Hexagonal Zr3Si3P8 from first principles

This crystal was modelled from Ge3Si3N8 (P3; itself made from Si3N4 by substitution) by replacing Ge by Zr, then replacing N by P.

We optimised the atoms and lattice with plane-wave PBEsol, keeping the symmetry. We then ran r2SCAN+SOC on the result. For comparison we relaxed it with the machine-learned potential PET-OMAD-S.

Computing times, on virtual CPUs of a shared Intel Xeon (Granite Rapids) server
Method | k-points | One run
PBEsol | 4×4×9 | 98 s on 1 CPU
r2SCAN+SOC | 4×4×9 | 12 min on 4 CPUs
PET-OMAD-S | n/a | under 1 s on 1 CPU
One run is the wall time to compute the 14-atom cell from scratch, at fixed geometry with those k-points, plus any analysis of its bands, orbitals and charges, which differs between methods.

An atom moved by 1.5 Å as the cell relaxed, so its bonds may not be those that it was built with. A machine-learned potential finds that this structure, once disturbed, distorts and gains at least 198 meV per atom. The density of states is a broadened average over interpolated bands, and can be 20% or more from the value at the Fermi level itself. The formation energy's elemental references include orthorhombic P.

The crystal is hexagonal (P-6). Its primitive cell in fractional coordinates:
a, b, c = 9.224, 9.224, 3.554 Å; α, β, γ = 90°, 90°, 120°
P 0.0216 0.156 0.3256
P 0.6209 0.9803 0.8256
P 0.844 0.8656 0.3256
P 0.0197 0.6406 0.8256
P 0.1344 0.9784 0.3256
P 0.3594 0.3791 0.8256
P 0.3333 0.6667 0.8256
P 0.6667 0.3333 0.3256
Si 0.7596 0.1528 0.3256
Si 0.8472 0.6068 0.3256
Si 0.3932 0.2404 0.3256
Zr 0.6321 0.6962 0.8256
Zr 0.3038 0.9359 0.8256
Zr 0.0641 0.3679 0.8256

Method | Formation energy (eV/atom) | Volume per atom (Å³) | Density of states within 0.4 eV of E_F (states/eV per atom)
PBEsol | −0.243 | 18.71 | 0.36
r2SCAN+SOC | n/a | n/a | 0.29
PET-OMAD-S | −0.233 | 18.70 | n/a

It has no band gap in PBEsol, and the states at the Fermi level are mainly Zr d and P p.

At 0 K, PET-OMAD-S finds it unstable, with imaginary vibration at the zone centre (down to 145i cm⁻¹).